Trigonal Ru2RhNi2Ti5 from first principles

This crystal was built from Ru2RhNi2Al5 (R-3m; itself made from RuAl by substitution) by replacing Al by Ti.

We optimised the atoms and lattice with plane-wave r2SCAN in VASP, keeping the symmetry. We then ran r2SCAN-L (VASP) on the result. For comparison we relaxed it with PBEsol (VASP) and the machine-learned potential SevenNet-l3i5.

Computing times, on virtual CPUs of a shared Intel Xeon server
Method | k-points | One run
r2SCAN (VASP) | 9×9×9 | 3.5 min on 16 CPUs
PBEsol (VASP) | 9×9×9 | 3 min on 4 CPUs
r2SCAN-L (VASP) | 9×9×9 | 4.1 min on 4 CPUs
SevenNet-l3i5 | n/a | under 1 s on 1 CPU
One run is the wall time to compute the 10-atom cell from scratch, at fixed geometry with those k-points, plus any analysis of its bands, orbitals and charges, which differs between methods.

The properties listed below are for a state with no moment on Ni. r2SCAN-L is an orbital-free form of r2SCAN, which takes the density's Laplacian in place of the kinetic energy density. The density of states is a broadened average over interpolated bands, and can be 20% or more from the value at the Fermi level itself.

data_Ru2RhNi2Ti5
_symmetry_space_group_name_H-M 'R-3m'
_symmetry_Int_Tables_number 166
_cell_length_a 4.28
_cell_length_b 4.28
_cell_length_c 26.74
_cell_angle_alpha 90
_cell_angle_beta 90
_cell_angle_gamma 120
loop_
_atom_site_label
_atom_site_fract_x
_atom_site_fract_y
_atom_site_fract_z
Ti1 0 0 0.2008
Ti2 0 0 0.3944
Ti3 0 0 0
Ni1 0 0 0.2914
Ru1 0 0 0.0999
Rh1 0 0 0.5

Property | r2SCAN | PBEsol | SevenNet-l3i5 | r2SCAN-L
Formation energy (eV/atom) | −0.626 | −0.585 | −0.640 | n/a
Volume per atom (Å³) | 14.14 | 13.80 | 14.53 | n/a
Bulk modulus (GPa) | n/a | n/a | 188 | n/a
Density of states at E_F (states/eV per atom) | 0.86 | 0.96 | n/a | 0.94

It has no band gap in r2SCAN, and the states at the Fermi level are mainly Ti d and Ni d.

At 0 K, SevenNet-l3i5 finds no imaginary vibration in a supercell of 40 atoms.